Relaxed structures: Ca2Pt3AlGe4

One point defect at a time was put into Ca2Pt3AlGe4: Pt-on-Ge antisite (site 3 of 3); Pt vacancy (5-fold site); Ca interstitial. The perfect cell has 30 atoms. Its lattice was held, and the atoms relaxed.

A neutral Pt-on-Ge antisite (site 3 of 3) in Ca2Pt3AlGe4 (P-4m2), 30-atom cell, relaxed in r2SCAN:
30
Lattice="4.1542 -4.1542 0 8.3084 4.1542 0 0 0 10.8709" pbc="T T T"
Al 6.231 -2.077 0.003
Pt 4.187 -3.769 0.084
Pt 8.275 -0.386 0.084
Ge 10.385 0 1.504
Ge 2.106 -0.009 1.563
Ge 6.203 0.009 1.563
Ca 8.308 2.077 2.571
Ca 4.163 -2.065 2.759
Ca 4.146 2.065 2.759
Pt 2.054 -0.043 4.027
Pt 6.254 0.043 4.027
Pt 10.385 0 3.977
Ge 6.231 -2.077 5.385
Ge 4.154 0 5.423
Ge 8.329 0.052 5.418
Ge 10.333 2.049 5.437
Ge 6.284 2.105 5.437
Ge 8.288 4.102 5.418
Pt 4.14 -2.115 6.77
Pt 8.322 -2.039 6.77
Pt 8.308 2.077 6.958
Ca 1.998 -0.029 8.134
Ca 6.311 0.029 8.134
Ca 10.385 0 8.27
Ge 4.193 -1.952 9.219
Ge 4.115 1.952 9.219
Pt 8.308 2.077 9.616
Al 2.159 -2.027 10.846
Pt 4.154 0 10.841
Al 6.149 2.027 10.846

A neutral Pt-on-Ge antisite (site 3 of 3) in Ca2Pt3AlGe4 (P-4m2), 30-atom cell, relaxed in PBEsol:
30
Lattice="4.1209 -4.1209 0 8.2417 4.1209 0 0 0 10.8987" pbc="T T T"
Al 6.181 -2.06 0.008
Pt 4.147 -3.774 0.075
Pt 8.216 -0.347 0.075
Ge 10.302 0 1.518
Ge 2.085 -0.007 1.575
Ge 6.157 0.007 1.575
Ca 8.242 2.06 2.58
Ca 4.128 -2.049 2.749
Ca 4.114 2.049 2.749
Pt 2.043 -0.038 4.021
Pt 6.199 0.038 4.021
Pt 10.302 0 3.975
Ge 6.181 -2.06 5.403
Ge 4.121 0 5.441
Ge 8.258 0.044 5.431
Ge 10.26 2.035 5.448
Ge 6.223 2.086 5.448
Ge 8.225 4.076 5.431
Pt 4.111 -2.095 6.814
Pt 8.252 -2.026 6.814
Pt 8.242 2.06 6.971
Ca 1.982 -0.03 8.167
Ca 6.26 0.03 8.167
Ca 10.302 0 8.293
Ge 4.159 -1.942 9.251
Ge 4.082 1.942 9.251
Pt 8.242 2.06 9.605
Al 2.124 -2.011 10.872
Pt 4.121 0 10.878
Al 6.118 2.011 10.872

A neutral Pt vacancy (5-fold site) in Ca2Pt3AlGe4 (P-4m2), 30-atom cell, relaxed in r2SCAN:
29
Lattice="4.1542 -4.1542 0 8.3084 4.1542 0 0 0 10.8709" pbc="T T T"
Ge 10.385 0 1.53
Ge 2.078 -0.001 1.568
Ge 6.23 0.001 1.568
Ca 8.308 2.077 2.615
Ca 4.156 -2.069 2.798
Ca 4.153 2.069 2.798
Pt 2.055 -0.021 4.042
Pt 6.254 0.021 4.042
Pt 10.385 0 3.983
Ge 6.231 -2.077 5.446
Ge 4.154 0 5.45
Ge 8.334 0.179 5.499
Ge 6.421 2.099 5.514
Ge 10.195 2.056 5.514
Ge 8.283 3.975 5.499
Pt 4.068 -2.167 6.745
Pt 8.395 -1.987 6.745
Ca 2.05 -0.028 8.088
Ca 6.258 0.028 8.088
Ca 10.385 0 8.195
Ge 4.205 -2.037 9.228
Ge 4.103 2.037 9.228
Ge 8.308 2.077 9.462
Pt 4.147 -4.013 10.865
Al 6.231 -2.077 10.863
Al 2.199 -2.045 10.862
Pt 8.315 -0.142 10.865
Pt 4.154 0 10.855
Al 6.11 2.045 10.862

A neutral Pt vacancy (5-fold site) in Ca2Pt3AlGe4 (P-4m2), 30-atom cell, relaxed in PBEsol:
29
Lattice="4.1209 -4.1209 0 8.2417 4.1209 0 0 0 10.8987" pbc="T T T"
Al 6.181 -2.06 -0.001
Pt 4.121 0 0.012
Ge 10.302 0 1.511
Ge 2.064 0.009 1.587
Ge 6.178 -0.009 1.587
Ca 8.242 2.06 2.685
Ca 4.117 -2.061 2.768
Ca 4.125 2.061 2.768
Pt 10.302 0 3.97
Pt 2.041 -0.021 4.053
Pt 6.201 0.021 4.053
Ge 6.181 -2.06 5.477
Ge 4.121 0 5.488
Ge 8.27 0.163 5.53
Ge 10.138 2.034 5.539
Ge 6.345 2.086 5.539
Ge 8.214 3.958 5.53
Pt 4.046 -2.144 6.831
Pt 8.317 -1.977 6.831
Ca 2.082 0.019 8.136
Ca 6.159 -0.019 8.136
Ca 10.302 0 8.201
Ge 8.242 2.06 9.174
Ge 4.106 -2.071 9.332
Ge 8.257 -2.05 9.332
Pt 8.219 0.064 10.862
Al 6.259 2.022 10.856
Al 10.224 2.098 10.856
Pt 8.264 4.057 10.862

A neutral Ca interstitial in Ca2Pt3AlGe4 (P-4m2), 30-atom cell, relaxed in r2SCAN:
31
Lattice="4.1542 -4.1542 0 8.3084 4.1542 0 0 0 10.8709" pbc="T T T"
Al 2.093 -1.815 0.034
Pt 0.242 0.028 0.023
Al 6.157 1.659 0.11
Pt 7.905 -0.15 0.172
Ge 10.385 -0.01 1.454
Ge 2.209 0.138 1.592
Ge 6.007 -0.149 1.763
Ca 8.314 2.079 2.636
Ca 4.093 -2.155 2.732
Ca 8.347 -1.979 2.705
Pt 10.402 0.013 3.958
Pt 2.232 0.148 3.959
Pt 6.202 -0.022 4.117
Ge 2.095 -1.92 5.236
Ge 0.165 0.003 5.232
Ge 8.3 0.015 5.364
Ge 6.262 2.063 5.367
Ge 6.397 -2.058 5.516
Ge 4.171 0.163 5.535
Pt 4.242 -1.998 6.679
Pt 8.356 2.099 6.828
Pt 8.441 -1.95 7.008
Ca 10.59 0.176 7.043
Ca 2.048 -0.019 8.093
Ca 6.262 0.01 8.137
Ge 4.037 -2.175 9.16
Ge 4.05 1.917 9.42
Ge 8.262 2.081 9.36
Ca 10.143 -0.164 9.473
Al 6.048 -2.042 10.832
Pt 4.171 -0.216 10.828

A neutral Ca interstitial in Ca2Pt3AlGe4 (P-4m2), 30-atom cell, relaxed in PBEsol:
31
Lattice="4.1209 -4.1209 0 8.2417 4.1209 0 0 0 10.8987" pbc="T T T"
Al 2.077 -1.818 0.053
Pt 0.213 0.032 0.051
Al 6.117 1.675 0.117
Pt 7.9 -0.137 0.172
Ge 10.295 -0.016 1.454
Ge 2.193 0.135 1.604
Ge 5.977 -0.158 1.743
Ca 8.248 2.064 2.638
Ca 4.06 -2.138 2.724
Ca 8.286 -1.972 2.707
Pt 10.318 0.016 3.946
Pt 2.22 0.156 3.967
Pt 6.128 -0.036 4.092
Ge 2.078 -1.905 5.254
Ge 0.157 0.01 5.251
Ge 8.216 0.024 5.354
Ge 6.212 2.037 5.363
Ge 6.326 -2.035 5.547
Ge 4.14 0.145 5.567
Pt 4.192 -1.996 6.745
Pt 8.271 2.079 6.878
Pt 8.374 -1.929 7.022
Ca 10.467 0.16 7.026
Ca 2.024 -0.026 8.136
Ca 6.211 0.012 8.181
Ge 4.009 -2.157 9.199
Ge 4.026 1.92 9.428
Ge 8.208 2.055 9.392
Ca 10.101 -0.155 9.455
Al 6.018 -2.036 10.854
Pt 4.136 -0.188 10.852
